Computed properties of Li3Ag3Sb2O8 (R3)

Li3Ag3Sb2O8 was built from Ag3AsO4 (P-43n) by replacing As by Sb, then replacing 50% of the Ag by Li in an ordered pattern.

How was it computed?
Our DFT code relaxed the cell in PBEsol, with our DFT code's soft PAW datasets, plane waves to 420 eV, Gaussian smearing of 0.1 eV. That geometry also served for the hybrid HSE06 (VASP).

Computing times, on virtual CPUs of a shared AMD EPYC server
Method | k-points | One run
PBEsol (our DFT code) | 5×5×5 | 55 s on 1 CPU
r2SCAN (our DFT code) | 5×5×5 | 42 s on 1 CPU
HSE06 (VASP) | 6×6×6 | not given
One run is the wall time to compute the 16-atom cell from scratch, at fixed geometry with those k-points, plus any analysis of its bands, orbitals and charges, which differs between methods. HSE06 (VASP) takes its exact exchange from every second k-point along each axis.

A machine-learned potential finds that this structure, once disturbed, distorts and gains at least 24 meV per atom. Spin-orbit coupling is left out of the properties listed below, though the crystal holds Sb.

Where are the atoms?
The crystal is trigonal (R3). Its primitive cell in extended XYZ format, in Å:
16
Lattice="4.1115 -0.1207 4.2821 4.1115 -0.1207 -4.2821 -0.1706 5.9352 0" pbc="T T T"
O 1.449 1.025 0
O 4.19 1.617 1.408
O 6.644 0.878 0.214
O 3.943 1.968 -1.655
O 4.05 4.547 -2.809
O 5.64 3.988 0
O 3.835 4.849 2.594
O 2.535 3.959 0.248
Sb 7.941 5.615 0
Sb 4.092 2.893 0
Ag 2.95 5.79 -1.149
Ag 4.995 2.898 3.194
Ag 6.144 1.274 -2.045
Li 5.096 -0.11 1.105
Li 3.023 2.822 -3.178
Li 1.918 4.385 2.073

What does the calculation predict?
Property | PBEsol | HSE06
Band gap (eV) | 0.00 | 1.42
Formation energy (eV/atom) | −1.087 | n/a
Volume per atom (Å³) | 13.05 | n/a

It has no band gap in PBEsol. The machine-learned potential MACE-MPA-0 disagrees on the volume per atom, giving 14.01 Å³. TM in the program VASP has no result, as its relaxation didn't settle in 14 steps. The hybrid HSE06 in our DFT code has no result, as its relaxation didn't settle in 14 steps.

What is known of its stability?
At 0 K, PBEsol finds it unstable, with imaginary vibration at the zone centre (down to 43i cm⁻¹).